Computed properties of LaLu3O4F4 (Imm2)

LaLu3O4F4 was modelled from LaSF (P63/mmc) by replacing 75% of the La by Lu in an ordered pattern, then replacing S by O.

The geometry is from r2SCAN (500 eV cutoff) under symmetry constraints. Single-point runs followed with the hybrid HSE06. Values from PBEsol follow a separate relaxation.

Computing times, on virtual CPUs of a shared AMD EPYC server
Method | k-points | One run
r2SCAN | 6×6×6 | 1.7 min on 1 CPU
PBEsol | 6×6×6 | 66 s on 1 CPU
r2SCAN+D3(BJ)-ATM | 6×6×6 | 85 s on 2 CPUs
HSE06 | 4×4×4 | 95 s on 2 CPUs
DD-PBE0+SOC | 4×4×4 | 3.2 min on 8 CPUs
One run is the wall time to compute the 12-atom cell from scratch, at fixed geometry with those k-points, plus any analysis of its bands, orbitals and charges, which differs between methods. One run of DD-PBE0+SOC leaves out the run for its permittivity.

An atom moved by 0.9 Å as the cell relaxed, so its bonds may not be those that it was built with. The cell's proportions changed by 47% as it relaxed. A machine-learned potential finds that this structure, once disturbed, distorts and gains at least 112 meV per atom.

The crystal is orthorhombic (Imm2). Its primitive cell in fractional coordinates:
a, b, c = 3.319, 8.084, 7.516 Å; α, β, γ = 122.53°, 102.75°, 90°
F 0.875 0.1845 0.75
F 0.375 0.694 0.75
F 0.0596 0.8 0.1191
F 0.6904 0.4309 0.3809
O 0.0008 0.0845 0.0016
O 0.5061 0.4615 0.0123
O 0.2439 0.1992 0.4877
O 0.7492 0.8329 0.4984
Lu 0.6696 0.9834 0.3391
Lu 0.0804 0.3943 0.1609
Lu 0.375 0.9656 0.75
La 0.875 0.4691 0.75

Property | Method and value
Band gap (eV) | r2SCAN gives 3.03, HSE06 gives 4.09, PBEsol gives 2.58
Formation energy (eV/atom) | r2SCAN gives −3.782, PBEsol gives −3.507
Volume per atom (Å³) | r2SCAN gives 13.67, PBEsol gives 13.53
Mean static permittivity | PBEsol gives 23.7

In r2SCAN the gap is nearly direct; the valence edge is mainly O p; the conduction edge is mainly La d and Lu d. The hybrid DD-PBE0+SOC in a DFT program disagrees on the band gap, giving 5.17 eV.

At 0 K, r2SCAN finds a vibration that is very soft or unstable.